Relaxed structures: MgZnO2

One point defect at a time was put into MgZnO2: O vacancy (site 1 of 2); Mg vacancy; Li interstitial. The perfect cell has 32 atoms. Its lattice was held, and the atoms relaxed.

A neutral O vacancy (site 1 of 2) in MgZnO2 (Cmmm), 32-atom cell, relaxed in PBE:
{"group": "Imm2", "cell": {"a": 7.868, "b": 13.198, "c": 7.89}, "sites": [["Mg", "4d", 0, 0.1245, 0.6798], ["Mg", "4d", 0, 0.1268, 0.3138], ["Mg", "4d", 0, 0.3756, 0.682], ["Mg", "4d", 0, 0.3772, 0.3205], ["O", "2a", 0, 0, 0.8142], ["O", "2b", 0, 0.5, 0.1823], ["O", "2b", 0, 0.5, 0.8161], ["O", "4d", 0, 0.2497, 0.8139], ["O", "4d", 0, 0.2523, 0.1838], ["O", "8e", 0.1796, 0.1251, 0.4948], ["O", "8e", 0.1835, 0.3775, 0.5022], ["Zn", "4c", 0.1636, 0, 0.0191], ["Zn", "4c", 0.1804, 0.5, 0.9986], ["Zn", "8e", 0.1806, 0.2491, 0.998]]}

A neutral Mg vacancy in MgZnO2 (Cmmm), 32-atom cell, spin-polarized, relaxed in PBE:
{"group": "Imm2", "cell": {"a": 7.868, "b": 13.198, "c": 7.89}, "sites": [["Mg", "2a", 0, 0, 0.6759], ["Mg", "2b", 0, 0.5, 0.309], ["Mg", "2b", 0, 0.5, 0.6795], ["Mg", "4d", 0, 0.2488, 0.3213], ["Mg", "4d", 0, 0.2497, 0.683], ["O", "4c", 0.178, 0.5, 0.4937], ["O", "4c", 0.2031, 0, 0.5311], ["O", "4d", 0, 0.1243, 0.8145], ["O", "4d", 0, 0.134, 0.1685], ["O", "4d", 0, 0.3719, 0.1829], ["O", "4d", 0, 0.375, 0.8144], ["O", "8e", 0.181, 0.2511, 0.5005], ["Zn", "8e", 0.1805, 0.1221, 0.0003], ["Zn", "8e", 0.1806, 0.3735, 0.999]]}

A neutral Li interstitial in MgZnO2 (Cmmm), 32-atom cell, relaxed in PBE:
{"group": "C2", "cell": {"a": 11.143, "b": 13.198, "c": 7.868, "beta": 134.92}, "sites": [["Li", "2b", 0, 0.3231, 0.5], ["Mg", "4c", 0.0575, 0.2458, 0.2764], ["Mg", "4c", 0.0624, 0.498, 0.3071], ["Mg", "4c", 0.0758, 0.0018, 0.3343], ["Mg", "4c", 0.0827, 0.7483, 0.3379], ["O", "4c", 0.0508, 0.8738, 0.8013], ["O", "4c", 0.0603, 0.6271, 0.8178], ["O", "4c", 0.0693, 0.1213, 0.8189], ["O", "4c", 0.071, 0.3713, 0.7995], ["O", "4c", 0.225, 0.2544, 0.6473], ["O", "4c", 0.2423, 0.4985, 0.3046], ["O", "4c", 0.2449, 0.2497, 0.2996], ["O", "4c", 0.2458, 0.5008, 0.6707], ["Zn", "4c", 0.2128, 0.8787, 0.1517], ["Zn", "4c", 0.2413, 0.6204, 0.8168], ["Zn", "4c", 0.2455, 0.8761, 0.8269], ["Zn", "4c", 0.2497, 0.6288, 0.184]]}
